Relaxed structures: Ba5BiPO2

In Ba5BiPO2, every Ba atom was replaced by Ca or Sr. Each began in the structure of Ba5BiPO2, and the atoms and the lattice relaxed within its symmetry.

Ba5BiPO2 (Cm), relaxed in PBEsol (GPAW) (doubtful: two programs disagree under PBEsol):
{"group": "Cm", "cell": {"a": 14.194, "b": 5.469, "c": 7.731, "beta": 108.22}, "sites": [["Ba", "2a", 0.1471, 0.5, 0.8884], ["Ba", "2a", 0.179, 0, 0.5664], ["Ba", "2a", 0.3248, 0, 0.0949], ["Ba", "2a", 0.3865, 0.5, 0.4541], ["Ba", "2a", 0.4836, 0.5, 0.9789], ["Bi", "2a", 0.0939, 0.5, 0.3107], ["O", "2a", 0.149, 0, 0.8689], ["O", "2a", 0.3338, 0.5, 0.1139], ["P", "2a", 0.4022, 0, 0.7239]]}

Ba5BiPO2 (Cm), relaxed in mBEEF (VASP):
{"group": "Cm", "cell": {"a": 14.455, "b": 5.521, "c": 7.864, "beta": 109.03}, "sites": [["Ba", "2a", 0.1448, 0.5, 0.8938], ["Ba", "2a", 0.1783, 0, 0.5707], ["Ba", "2a", 0.3269, 0, 0.0849], ["Ba", "2a", 0.3789, 0.5, 0.4458], ["Ba", "2a", 0.484, 0.5, 0.9823], ["Bi", "2a", 0.0967, 0.5, 0.3131], ["O", "2a", 0.153, 0, 0.871], ["O", "2a", 0.3356, 0.5, 0.1152], ["P", "2a", 0.4017, 0, 0.7233]]}

Ca5BiPO2 (Cm), relaxed in PBEsol (GPAW):
{"group": "Cm", "cell": {"a": 14.605, "b": 4.549, "c": 6.896, "beta": 117.21}, "sites": [["Bi", "2a", 0.4283, 0, 0.6958], ["Ca", "2a", 0.0368, 0, 0.5085], ["Ca", "2a", 0.065, 0, 0.0338], ["Ca", "2a", 0.1968, 0.5, 0.843], ["Ca", "2a", 0.2925, 0.5, 0.4185], ["Ca", "2a", 0.365, 0, 0.1135], ["O", "2a", 0.1762, 0, 0.886], ["O", "2a", 0.3475, 0.5, 0.1664], ["P", "2a", 0.0919, 0.5, 0.3344]]}

Ca5BiPO2 (Cm), relaxed in mBEEF (VASP):
{"group": "Cm", "cell": {"a": 14.901, "b": 4.613, "c": 7.014, "beta": 117.66}, "sites": [["Bi", "2a", 0.4285, 0, 0.6956], ["Ca", "2a", 0.0354, 0, 0.506], ["Ca", "2a", 0.064, 0, 0.0338], ["Ca", "2a", 0.1946, 0.5, 0.8414], ["Ca", "2a", 0.293, 0.5, 0.4193], ["Ca", "2a", 0.3658, 0, 0.1117], ["O", "2a", 0.1764, 0, 0.8873], ["O", "2a", 0.3485, 0.5, 0.1667], ["P", "2a", 0.0937, 0.5, 0.3381]]}

Sr5BiPO2 (Cm), relaxed in PBEsol (GPAW) (doubtful: two programs disagree under PBEsol):
{"group": "Cm", "cell": {"a": 15.546, "b": 4.824, "c": 7.331, "beta": 117.25}, "sites": [["Bi", "2a", 0.4304, 0, 0.6952], ["O", "2a", 0.1748, 0, 0.8878], ["O", "2a", 0.3484, 0.5, 0.1686], ["P", "2a", 0.0921, 0.5, 0.3351], ["Sr", "2a", 0.0353, 0, 0.5058], ["Sr", "2a", 0.0639, 0, 0.0347], ["Sr", "2a", 0.1953, 0.5, 0.8413], ["Sr", "2a", 0.2932, 0.5, 0.4232], ["Sr", "2a", 0.3667, 0, 0.1083]]}

Sr5BiPO2 (Cm), relaxed in mBEEF (VASP):
{"group": "Cm", "cell": {"a": 15.789, "b": 4.842, "c": 7.459, "beta": 116.53}, "sites": [["Bi", "2a", 0.4285, 0, 0.6956], ["O", "2a", 0.1723, 0, 0.8816], ["O", "2a", 0.3433, 0.5, 0.1636], ["P", "2a", 0.093, 0.5, 0.3352], ["Sr", "2a", 0.0395, 0, 0.5135], ["Sr", "2a", 0.0633, 0, 0.0315], ["Sr", "2a", 0.1974, 0.5, 0.843], ["Sr", "2a", 0.2932, 0.5, 0.4237], ["Sr", "2a", 0.3694, 0, 0.1123]]}

Sr5BiPO2 (Cm), held on the lattice of Ba5BiPO2, relaxed in r2SCAN (VASP):
{"group": "Cm", "cell": {"a": 14.292, "b": 5.507, "c": 7.848, "beta": 108.45}, "sites": [["Bi", "2a", 0.0949, 0.5, 0.323], ["O", "2a", 0.1561, 0, 0.8811], ["O", "2a", 0.3333, 0.5, 0.1017], ["P", "2a", 0.403, 0, 0.7243], ["Sr", "2a", 0.1524, 0.5, 0.9168], ["Sr", "2a", 0.1787, 0, 0.5849], ["Sr", "2a", 0.3296, 0, 0.0618], ["Sr", "2a", 0.3653, 0.5, 0.4264], ["Sr", "2a", 0.4867, 0.5, 0.98]]}

Sr5BiPO2 (Cm), held on the lattice of Ba5BiPO2, relaxed in PBEsol (GPAW):
{"group": "Cm", "cell": {"a": 14.194, "b": 5.467, "c": 7.731, "beta": 108.19}, "sites": [["Bi", "2a", 0.093, 0.5, 0.3234], ["O", "2a", 0.1562, 0, 0.8805], ["O", "2a", 0.3329, 0.5, 0.1017], ["P", "2a", 0.4038, 0, 0.7244], ["Sr", "2a", 0.1525, 0.5, 0.9152], ["Sr", "2a", 0.1796, 0, 0.5838], ["Sr", "2a", 0.3283, 0, 0.0638], ["Sr", "2a", 0.3676, 0.5, 0.4275], ["Sr", "2a", 0.4861, 0.5, 0.9798]]}

Sr5BiPO2 (Cm), held on the lattice of Ba5BiPO2, relaxed in mBEEF (VASP):
{"group": "Cm", "cell": {"a": 14.453, "b": 5.521, "c": 7.863, "beta": 109.01}, "sites": [["Bi", "2a", 0.0957, 0.5, 0.3236], ["O", "2a", 0.1585, 0, 0.878], ["O", "2a", 0.3333, 0.5, 0.1033], ["P", "2a", 0.4033, 0, 0.726], ["Sr", "2a", 0.1508, 0.5, 0.9159], ["Sr", "2a", 0.1804, 0, 0.5838], ["Sr", "2a", 0.329, 0, 0.0598], ["Sr", "2a", 0.365, 0.5, 0.4273], ["Sr", "2a", 0.484, 0.5, 0.9824]]}
